Relaxed structures: Mg5In2Ga

One point defect at a time was put into Mg5In2Ga: Mg vacancy (next to 4 Ga and 8 Mg); Ga vacancy; Mg interstitial. The perfect cell has 32 atoms. Its lattice was held, and the atoms relaxed.

Mg5In2Ga (C2/m), relaxed in r2SCAN:
{"group": "C2/m", "cell": {"a": 6.325, "b": 6.325, "c": 9.136, "beta": 110.25}, "sites": [["Ga", "2b", 0, 0.5, 0], ["In", "4i", 0.2471, 0, 0.4945], ["Mg", "2a", 0, 0, 0], ["Mg", "8j", 0.1304, 0.2497, 0.7609]]}

Mg5In2Ga (C2/m), relaxed in PBEsol:
{"group": "C2/m", "cell": {"a": 6.302, "b": 6.302, "c": 9.155, "beta": 110.13}, "sites": [["Ga", "2b", 0, 0.5, 0], ["In", "4i", 0.2473, 0, 0.4951], ["Mg", "2a", 0, 0, 0], ["Mg", "8j", 0.13, 0.2497, 0.7601]]}

A neutral Mg vacancy (next to 4 Ga and 8 Mg) in Mg5In2Ga (C2/m), 32-atom cell, relaxed in r2SCAN:
{"group": "C2/m", "cell": {"a": 12.651, "b": 12.651, "c": 9.136, "beta": 110.25}, "sites": [["Ga", "4g", 0, 0.2599, 0], ["Ga", "4i", 0.2392, 0.5, 0.0004], ["In", "4i", 0.1191, 0, 0.4839], ["In", "4i", 0.1272, 0.5, 0.4999], ["In", "8j", 0.1269, 0.248, 0.5079], ["Mg", "2b", 0, 0.5, 0], ["Mg", "4e", 0.25, 0.25, 0], ["Mg", "8j", 0.0638, 0.3749, 0.7566], ["Mg", "8j", 0.0665, 0.1219, 0.778], ["Mg", "8j", 0.1767, 0.1219, 0.2204], ["Mg", "8j", 0.1863, 0.3753, 0.2448]]}

A neutral Mg vacancy (next to 4 Ga and 8 Mg) in Mg5In2Ga (C2/m), 32-atom cell, relaxed in PBEsol:
{"group": "C2/m", "cell": {"a": 12.603, "b": 12.603, "c": 9.155, "beta": 110.13}, "sites": [["Ga", "4g", 0, 0.26, 0], ["Ga", "4i", 0.239, 0.5, 0.0001], ["In", "4i", 0.1195, 0, 0.4861], ["In", "4i", 0.1277, 0.5, 0.5008], ["In", "8j", 0.1266, 0.2479, 0.5067], ["Mg", "2b", 0, 0.5, 0], ["Mg", "4e", 0.25, 0.25, 0], ["Mg", "8j", 0.0637, 0.3745, 0.7554], ["Mg", "8j", 0.0662, 0.1217, 0.7777], ["Mg", "8j", 0.1765, 0.1216, 0.2209], ["Mg", "8j", 0.1867, 0.3751, 0.2457]]}

A neutral Ga vacancy in Mg5In2Ga (C2/m), 32-atom cell, relaxed in r2SCAN:
{"group": "C2/m", "cell": {"a": 12.651, "b": 12.651, "c": 9.136, "beta": 110.25}, "sites": [["Ga", "2b", 0, 0.5, 0], ["Ga", "4e", 0.25, 0.25, 0], ["In", "4i", 0.1201, 0, 0.4875], ["In", "4i", 0.1298, 0.5, 0.5105], ["In", "8j", 0.1244, 0.2483, 0.4972], ["Mg", "4g", 0, 0.264, 0], ["Mg", "4i", 0.2361, 0.5, 0.0001], ["Mg", "8j", 0.0614, 0.3748, 0.751], ["Mg", "8j", 0.069, 0.1254, 0.7682], ["Mg", "8j", 0.1828, 0.1271, 0.23], ["Mg", "8j", 0.1882, 0.3764, 0.2511]]}

A neutral Ga vacancy in Mg5In2Ga (C2/m), 32-atom cell, relaxed in PBEsol:
{"group": "C2/m", "cell": {"a": 12.603, "b": 12.603, "c": 9.155, "beta": 110.13}, "sites": [["Ga", "2b", 0, 0.5, 0], ["Ga", "4e", 0.25, 0.25, 0], ["In", "4i", 0.1214, 0, 0.4914], ["In", "4i", 0.1286, 0.5, 0.5075], ["In", "8j", 0.1247, 0.2487, 0.4981], ["Mg", "4g", 0, 0.2605, 0], ["Mg", "4i", 0.2397, 0.5, 0.0003], ["Mg", "8j", 0.0624, 0.3747, 0.7528], ["Mg", "8j", 0.0676, 0.125, 0.7654], ["Mg", "8j", 0.1831, 0.1263, 0.2329], ["Mg", "8j", 0.1875, 0.3757, 0.2488]]}

A neutral Mg interstitial in Mg5In2Ga (C2/m), 32-atom cell, relaxed in r2SCAN:
33
Lattice="-8.9456 0 0 0 8.9456 0 2.2364 2.2364 -8.5713" pbc="T T T"
Mg 1.913 2.564 -8.456
Ga -4.465 4.464 -8.466
Mg -1.909 6.386 -8.456
Mg 1.926 6.399 -8.498
Ga -4.453 8.965 -8.488
Ga -0.009 8.953 -8.466
Mg -1.949 2.524 -8.383
In -0.029 4.444 -7.026
Mg -4.479 6.83 -6.661
Mg -6.589 8.939 -6.661
Mg -4.485 2.121 -6.638
Mg -2.352 8.933 -6.638
Mg -6.29 4.529 -6.214
Mg 0.056 7.129 -6.214
Mg -0.02 1.786 -6.095
Mg -2.687 4.453 -6.095
In -6.625 2.186 -4.345
In -2.287 6.793 -4.345
In -2.307 2.166 -4.211
In -6.65 6.769 -4.163
In -4.543 8.875 -4.16
Mg 0.132 4.605 -4.143
In -4.608 4.553 -3.882
In 0.08 8.81 -3.882
Mg 0.253 2.273 -2.21
Mg -2.2 4.726 -2.21
Mg -4.712 2.165 -2.112
Mg -2.308 8.707 -2.112
Mg -6.722 4.538 -1.673
Mg -4.535 6.732 -1.707
Mg 0.065 6.696 -1.673
Mg -6.687 8.883 -1.707
Ga -2.219 2.254 -1.117

A neutral Mg interstitial in Mg5In2Ga (C2/m), 32-atom cell, relaxed in PBEsol:
33
Lattice="-8.9117 0 0 0 8.9117 0 2.2279 2.2279 -8.5958" pbc="T T T"
Mg 1.934 2.528 -8.48
Ga -4.452 4.445 -8.489
Mg -1.928 6.39 -8.48
Mg 1.944 6.4 -8.51
Ga -4.433 8.935 -8.506
Ga -0.011 8.916 -8.489
Mg -1.972 2.484 -8.417
In -0.028 4.428 -7.077
Mg -4.467 2.114 -6.604
Mg -4.462 6.799 -6.64
Mg -6.568 8.905 -6.64
Mg -2.342 8.9 -6.604
Mg -6.277 4.505 -6.23
Mg 0.049 7.09 -6.23
Mg -0.022 1.789 -6.136
Mg -2.667 4.434 -6.136
In -6.617 2.185 -4.342
In -2.271 6.751 -4.342
In -2.284 2.172 -4.208
Mg 0.113 4.569 -4.173
In -6.634 6.734 -4.168
In -4.522 8.846 -4.179
In -4.567 4.528 -3.913
In 0.072 8.8 -3.913
Mg 0.262 2.269 -2.191
Mg -2.187 4.718 -2.191
Mg -4.696 2.162 -2.117
Mg -2.293 8.671 -2.117
Mg -4.518 6.704 -1.751
Mg -6.664 8.849 -1.751
Mg -6.695 4.523 -1.717
Mg 0.067 6.672 -1.717
Ga -2.21 2.246 -1.126
